Relaxed structures: Al2Ti

Films of Al2Ti with (111) faces were cut to different thicknesses. Each has the bulk's composition, and bare surfaces. The in-plane lattice was held at the bulk's, and all atoms relaxed.

The (111) surface of Al2Ti (Fm-3m), 7.1 Å film, relaxed in PBEsol (VASP) (doubtful: the cells may differ in a second way, such as a distortion that only some of them made, so their differences needn't come from the stated change):
6
Lattice="4.3468 0 0 -2.1734 3.7644 0 0 0 18.3254" pbc="T T F"
Ti 0 2.51 6.944
Al 2.173 1.255 7.678
Al 0 0 8.568
Al 0 2.51 9.757
Al 2.173 1.255 10.648
Ti 0 0 11.382

The (111) surface of Al2Ti (Fm-3m), 10.7 Å film, relaxed in PBEsol (VASP) (doubtful: the cells may differ in a second way, such as a distortion that only some of them made, so their differences needn't come from the stated change):
9
Lattice="4.3468 0 0 -2.1734 3.7644 0 0 0 21.8757" pbc="T T F"
Ti 0 2.51 7.601
Al 0 0 8.086
Al 2.173 1.255 8.893
Al 0 2.51 10.188
Ti 0 0 10.938
Al 2.173 1.255 11.687
Al 0 2.51 12.983
Al 0 0 13.79
Ti 2.173 1.255 14.275

The (111) surface of Al2Ti (Fm-3m), 14.2 Å film, relaxed in PBEsol (VASP) (doubtful: the cells may differ in a second way, such as a distortion that only some of them made, so their differences needn't come from the stated change):
12
Lattice="4.3468 0 0 -2.1734 3.7644 0 0 0 25.426" pbc="T T F"
Ti 0 2.51 7.224
Al 2.173 1.255 8.007
Al 0 0 8.86
Al 0 2.51 10.032
Al 2.173 1.255 10.886
Ti 0 0 11.793
Ti 2.173 1.255 13.633
Al 0 0 14.54
Al 0 2.51 15.394
Al 2.173 1.255 16.566
Al 0 0 17.419
Ti 0 2.51 18.202

The (111) surface of Al2Ti (Fm-3m), 17.8 Å film, relaxed in PBEsol (VASP):
15
Lattice="4.3468 0 0 -2.1734 3.7644 0 0 0 28.9763" pbc="T T F"
Al 2.173 1.255 6.872
Ti 0 2.51 7.277
Al 0 0 8.268
Al 0 2.51 9.982
Ti 0 0 10.97
Al 2.173 1.255 11.829
Al 0 0 13.617
Ti 2.173 1.255 14.488
Al 0 2.51 15.359
Al 2.173 1.255 17.147
Ti 0 2.51 18.006
Al 0 0 18.994
Al 0 2.51 20.708
Ti 0 0 21.699
Al 2.173 1.255 22.105
